Crystal record: MgZn7Se8 (I-42m)

This crystal was derived from MgCd7Te8 (I-42m; itself made from CdTe by substitution) by replacing Cd by Zn, then replacing Te by Se.

Method
VASP relaxed the cell in r2SCAN, with PBE PAW potentials (Mg, Zn, Se), a 450 eV cutoff, Gaussian smearing of 0.02 eV. That geometry also served for the hybrid HSE06 (VASP).

Computing times, on virtual CPUs of a shared AMD EPYC server
Method | k-points | One run
r2SCAN (VASP) | 4×4×4 | not given
HLE17 (VASP) | 4×4×4 | not given
GLLB-SC (GPAW) | 4×4×4 | 7.4 min on 4 CPUs
mBJ (VASP) | 4×4×4 | not given
HSE06 (VASP) | 2×2×2 | not given
PBE0-1/3 (VASP) | 2×2×2 | not given
One run is the wall time to compute the 16-atom cell from scratch, at fixed geometry with those k-points, plus any analysis of its bands, orbitals and charges, which differs between methods.

Properties
Property | Method and value
Band gap (eV) | r2SCAN gives 2.02, HSE06 gives 2.55
Formation energy (eV/atom) | r2SCAN gives −0.919
Volume per atom (Å³) | r2SCAN gives 23.14
Harmonic-mean electron mass (m_e) | r2SCAN gives 0.137

In r2SCAN the gap is direct; the valence edge is mainly Se p; the conduction edge is mainly Zn s and Se s. PBE0-1/3 typically makes a semiconductor's gap 1.1 eV too wide. The hybrid PBE0-1/3 in the program VASP disagrees on the band gap, giving 3.70 eV. PBEsol in the program VASP disagrees on the band gap, giving 1.36 eV.

Stability
At 0 K, the machine-learned potential PET-OMat-S+D3(BJ) finds no imaginary vibration in a supercell of 64 atoms.

Structure
The crystal is tetragonal (I-42m). Its primitive cell in fractional coordinates:
a, b, c = 5.7, 5.7, 12.089 Å; α, β, γ = 103.64°, 76.36°, 90°
Mg 0.5 0.5 0
Zn 0.7508 0.2492 0.4984
Zn 0.2492 0.7508 0.5016
Zn 0.6267 0.8733 0.7467
Zn 0 0 0
Zn 0.3733 0.1267 0.2533
Zn 0.1267 0.3733 0.7467
Zn 0.8733 0.6267 0.2533
Se 0.8217 0.1783 0.8702
Se 0.3081 0.6919 0.8702
Se 0.6919 0.8217 0.1298
Se 0.0634 0.9366 0.3767
Se 0.4401 0.0634 0.6233
Se 0.1783 0.3081 0.1298
Se 0.5599 0.4401 0.3767
Se 0.9366 0.5599 0.6233